Relaxed structures: MgCd3Te4

One point defect at a time was put into MgCd3Te4: Mg vacancy; Cd vacancy (site 1 of 3); Cd vacancy (site 3 of 3). The perfect cell has 32 atoms. Its lattice was held, and the atoms relaxed.

A neutral Mg vacancy in MgCd3Te4 (Pm), 32-atom cell, relaxed in r2SCAN:
31
Lattice="-7.5599 0 7.9849 7.5618 0 7.9867 7.5609 9.2501 0.0009" pbc="T T T"
Te 4.648 7.067 1.464
Mg 3.813 4.657 2.617
Te 0.982 0 2.658
Te -2.904 0 5.052
Cd -0.097 0 5.316
Te 4.713 0 5.314
Cd 0.006 4.637 5.321
Te 4.712 4.616 5.309
Cd 7.566 4.613 5.322
Cd -3.737 2.231 6.591
Cd 3.824 7.02 6.592
Te 0.939 2.298 6.665
Te 0.946 6.959 6.669
Te 8.5 6.952 6.666
Cd 3.809 2.308 6.761
Cd 11.369 6.943 6.762
Te -2.842 2.3 9.308
Cd 7.45 2.31 9.338
Cd -0.11 6.94 9.337
Te 4.719 6.95 9.309
Cd 0.016 2.215 9.385
Te 4.649 2.183 9.45
Cd 7.577 7.035 9.386
Mg -3.763 0 10.64
Te 0.979 4.625 10.628
Mg 3.814 4.593 10.603
Te 8.54 4.625 10.629
Te 1.192 0 10.659
Cd 0.001 0 13.214
Te 4.713 4.634 13.295
Te 0.947 2.291 14.655

A neutral Mg vacancy in MgCd3Te4 (Pm), 32-atom cell, relaxed in PBEsol:
31
Lattice="-7.4928 0 7.9113 7.4946 0 7.9131 7.4937 9.1708 0.0009" pbc="T T T"
Te 4.585 7.084 1.479
Te 0.96 0 2.637
Mg 3.79 4.634 2.586
Te -2.908 0 4.928
Cd -0.124 0 5.266
Te 4.685 0 5.283
Cd 0.01 4.6 5.277
Te 4.674 4.573 5.282
Cd 7.504 4.571 5.278
Cd -3.698 2.195 6.514
Cd 3.796 6.976 6.515
Te 0.929 2.271 6.602
Te 0.942 6.902 6.613
Te 8.423 6.9 6.602
Cd 3.772 2.282 6.714
Cd 11.266 6.888 6.715
Te -2.801 2.283 9.202
Te 4.692 6.888 9.203
Cd 0.026 2.186 9.302
Cd 7.366 2.284 9.252
Cd -0.128 6.886 9.251
Cd 7.52 6.985 9.303
Te 4.586 2.087 9.391
Mg -3.726 0 10.544
Mg 3.791 4.536 10.498
Te 0.956 4.589 10.526
Te 8.45 4.582 10.527
Te 1.23 0 10.564
Cd 0.012 0 13.086
Te 4.675 4.598 13.194
Te 0.943 2.269 14.525

A neutral Cd vacancy (site 1 of 3) in MgCd3Te4 (Pm), 32-atom cell, spin-polarized, relaxed in r2SCAN:
31
Lattice="-7.5599 0 7.9849 7.5618 0 7.9867 7.5609 9.2501 0.0009" pbc="T T T"
Te 4.706 6.952 1.358
Mg 3.797 4.63 2.649
Te 0.941 0 2.851
Te -2.622 0 5.311
Te 4.714 0 5.308
Cd 0.004 4.58 5.346
Te 4.702 4.623 5.317
Cd 7.565 4.67 5.347
Te 0.874 2.157 6.531
Te 8.435 7.093 6.532
Cd -3.739 2.22 6.614
Cd 3.822 7.03 6.615
Cd 3.7 2.308 6.669
Te 0.953 6.938 6.684
Cd 11.261 6.942 6.67
Cd 0.002 2.291 9.227
Cd 7.563 6.959 9.228
Te -2.856 2.306 9.34
Te 4.707 2.298 9.344
Te 4.705 6.944 9.341
Cd 7.572 2.245 9.393
Cd 0.012 7.005 9.392
Mg -3.813 0 10.641
Te 0.994 0 10.635
Te 0.969 4.603 10.625
Mg 3.798 4.62 10.635
Te 8.53 4.647 10.626
Mg 3.828 0 10.734
Cd -0.014 0 13.297
Te 4.703 4.627 13.303
Te 0.954 2.312 14.67

A neutral Cd vacancy (site 1 of 3) in MgCd3Te4 (Pm), 32-atom cell, spin-polarized, relaxed in PBEsol:
31
Lattice="-7.4928 0 7.9113 7.4946 0 7.9131 7.4937 9.1708 0.0009" pbc="T T T"
Te 4.675 6.901 1.329
Mg 3.769 4.591 2.622
Te 0.88 0 2.913
Te -2.512 0 5.275
Te 4.667 0 5.267
Cd 0.014 4.529 5.315
Te 4.668 4.582 5.285
Cd 7.508 4.641 5.315
Te 0.846 2.084 6.439
Te 8.34 7.087 6.44
Cd -3.704 2.184 6.536
Cd 3.79 6.986 6.536
Cd 3.64 2.29 6.606
Te 0.95 6.883 6.624
Cd 11.134 6.881 6.607
Cd 0.011 2.273 9.123
Cd 7.504 6.897 9.124
Te -2.823 2.278 9.234
Te 4.676 2.27 9.241
Te 4.671 6.893 9.235
Cd 7.518 2.207 9.312
Cd 0.024 6.964 9.312
Mg -3.816 0 10.539
Te 0.973 0 10.535
Te 0.945 4.567 10.53
Mg 3.77 4.579 10.534
Te 8.438 4.604 10.531
Mg 3.801 0 10.659
Cd -0.021 0 13.176
Te 4.669 4.588 13.198
Te 0.951 2.288 14.536

A neutral Cd vacancy (site 3 of 3) in MgCd3Te4 (Pm), 32-atom cell, spin-polarized, relaxed in r2SCAN:
31
Lattice="-7.5599 0 7.9849 7.5618 0 7.9867 7.5609 9.2501 0.0009" pbc="T T T"
Te 4.887 6.938 1.352
Te 8.487 9.113 2.548
Mg 3.833 4.693 2.61
Cd 7.566 4.644 5.219
Cd 7.566 9.231 5.219
Te 4.707 4.636 5.296
Te 4.707 9.239 5.296
Te 12.274 9.229 5.291
Cd 0.012 4.696 5.384
Te 0.933 2.295 6.639
Te 8.505 6.938 6.647
Cd -3.764 2.325 6.651
Cd 3.797 2.3 6.652
Cd 3.71 6.938 6.666
Cd 11.365 6.938 6.765
Te 0.879 6.938 6.888
Te 4.708 6.938 9.345
Cd 7.543 6.938 9.326
Te -2.855 2.31 9.352
Te 4.706 2.315 9.353
Cd 7.57 2.27 9.359
Cd 0.009 2.355 9.358
Te 0.927 4.762 10.533
Mg 3.73 4.627 10.634
Mg 3.73 9.248 10.634
Mg 11.395 9.182 10.596
Te 8.555 4.629 10.678
Te 8.555 9.246 10.678
Te 4.714 4.646 13.276
Cd 7.573 9.179 13.371
Te 0.934 2.33 14.625

A neutral Cd vacancy (site 3 of 3) in MgCd3Te4 (Pm), 32-atom cell, spin-polarized, relaxed in PBEsol (doubtful):
31
Lattice="-7.4928 0 7.9113 7.4946 0 7.9131 7.4937 9.1708 0.0009" pbc="T T T"
Te 4.95 6.878 1.31
Te 8.367 8.978 2.488
Mg 3.808 4.681 2.559
Te 4.666 4.607 5.249
Cd 7.503 4.604 5.155
Te 4.666 9.149 5.249
Cd 7.503 9.152 5.155
Te 12.17 9.143 5.253
Cd 0.019 4.681 5.359
Cd -3.723 2.304 6.584
Te 0.929 2.277 6.575
Cd 3.771 2.281 6.585
Cd 3.65 6.878 6.602
Te 8.425 6.878 6.587
Cd 11.259 6.878 6.722
Te 0.848 6.878 6.92
Te 4.662 6.878 9.246
Cd 7.471 6.878 9.247
Cd 7.519 2.243 9.281
Te -2.815 2.29 9.254
Cd 0.026 2.343 9.28
Te 4.678 2.295 9.255
Te 0.874 4.779 10.399
Mg -3.826 0.004 10.534
Mg 3.668 4.582 10.535
Mg 11.303 9.075 10.472
Te 8.465 4.594 10.594
Te 8.465 9.162 10.594
Te 4.677 4.613 13.165
Cd 7.514 9.075 13.272
Te 0.93 2.308 14.487
